K2Ba2SbBi (P4mm)

K2Ba2SbBi was derived from K2Ca2SbBi (P4mm) by replacing Ca by Ba.

HSE06: hybrid DFT (VASP), gave the structure
r2SCAN: meta-GGA DFT (VASP), relaxed for itself
PET-OMAD-S: machine-learned potential, relaxed for itself

Computing times, on virtual CPUs of a shared AMD EPYC server
Method | k-points | One run
HSE06 (VASP) | 3×3×2 | not given
r2SCAN (VASP) | 5×5×3 | not given
rSCAN (GPAW) | 5×5×3 | 5.7 min on 2 CPUs
SCAN+rVV10 (VASP) | 5×5×3 | not given
CAM-B3LYP (VASP) | 3×3×2 | not given
PET-OMAD-S | n/a | under 1 s on 1 CPU
One run is the wall time to compute the 6-atom cell from scratch, at fixed geometry with those k-points, plus any analysis of its bands, orbitals and charges, which differs between methods. Semilocal runs correct the energies, forces and stresses of HSE06 (VASP) and CAM-B3LYP (VASP) for a coarse k-mesh, and a single run's time leaves them out.

A machine-learned potential finds that this structure, once disturbed, distorts and gains at least 39 meV per atom. Spin-orbit coupling is left out of the properties listed below, though the crystal holds Bi and Sb. The HSE06 k-mesh is coarse, which can put its gap about 0.05 eV off.

data_K2Ba2SbBi
_symmetry_space_group_name_H-M 'P4mm'
_symmetry_Int_Tables_number 99
_cell_length_a 5.947
_cell_length_b 5.947
_cell_length_c 8.639
_cell_angle_alpha 90
_cell_angle_beta 90
_cell_angle_gamma 90
loop_
_atom_site_label
_atom_site_fract_x
_atom_site_fract_y
_atom_site_fract_z
K1 0 0 0.0212
K2 0.5 0.5 0.2466
Ba1 0 0.5 0.64
Sb1 0.5 0.5 0.8468
Bi1 0 0 0.4222

Band gap (eV): HSE06 gives 1.07, r2SCAN gives 0.99
Formation energy (eV/atom): HSE06 gives −0.782, r2SCAN gives −0.849, PET-OMAD-S gives −0.655
Volume per atom (Å³): HSE06 gives 50.93, r2SCAN gives 50.56, PET-OMAD-S gives 48.47
Harmonic-mean electron mass (m_e): r2SCAN gives 0.261

In HSE06 the gap is nearly direct; the valence edge is mainly Bi p and Sb p; the conduction edge is mainly Sb s and Bi s. CAM-B3LYP typically makes a semiconductor's gap 2.5 eV too wide. The hybrid CAM-B3LYP in the program VASP disagrees on the band gap, giving 3.37 eV. All-electron PBEsol in the program Elk disagrees on the band gap, giving 0.49 eV.

At 0 K, HSE06 finds a vibration that is very soft or unstable.